Crystal record: Ni2AgCuSn4 (P2/m)

This crystal was built from Ni2AuCuSn4 (P2/m; itself made from NiAuSn2 by substitution) by replacing Au by Ag.

Structure relaxed by PBEsol in a DFT program. Relaxed separately: the machine-learned potential SevenNet-l3i5 and r2SCAN.

Computing times, on virtual CPUs of a shared Intel Xeon (Granite Rapids) server
Method | k-points | One run
PBEsol | 7×9×5 | 96 s on 2 CPUs
r2SCAN | 7×9×5 | 2.1 min on 2 CPUs
SevenNet-l3i5 | n/a | under 1 s on 1 CPU
One run is the wall time to compute the 8-atom cell from scratch, at fixed geometry with those k-points, plus any analysis of its bands, orbitals and charges, which differs between methods.

The density of states is a broadened average over interpolated bands, and can be 20% or more from the value at the Fermi level itself. The properties listed below are for a state with no moment on Ni.

The crystal is monoclinic (P2/m). Its primitive cell in JSON:
{"lattice_angstrom": [[-5.2061, 0.0, 0.0089], [0.0, -4.0202, 0.0], [-0.0124, 0.0, 7.0365]], "species": ["Ni", "Ni", "Cu", "Sn", "Sn", "Sn", "Sn", "Ag"], "fractional": [[0.0, 0.0, 0.0], [0.0, 0.5, 0.5], [0.5, 0.0, 0.0], [0.77, 0.5, 0.1582], [0.2111, 0.0, 0.3246], [0.7889, 0.0, 0.6754], [0.23, 0.5, 0.8418], [0.5, 0.5, 0.5]]}

Method | Formation energy (eV/atom) | Volume per atom (Å³) | Bulk modulus (GPa) | Density of states at E_F (states/eV per atom)
PBEsol | −0.164 | 18.41 | n/a | 0.41
SevenNet-l3i5 | −0.121 | 19.44 | 76 | n/a
r2SCAN | −0.072 | 18.78 | n/a | 0.39

It has no band gap in PBEsol, and the states at the Fermi level are mainly Sn p and Ni d.

At 0 K, SevenNet-l3i5 finds no imaginary vibration in a supercell of 32 atoms.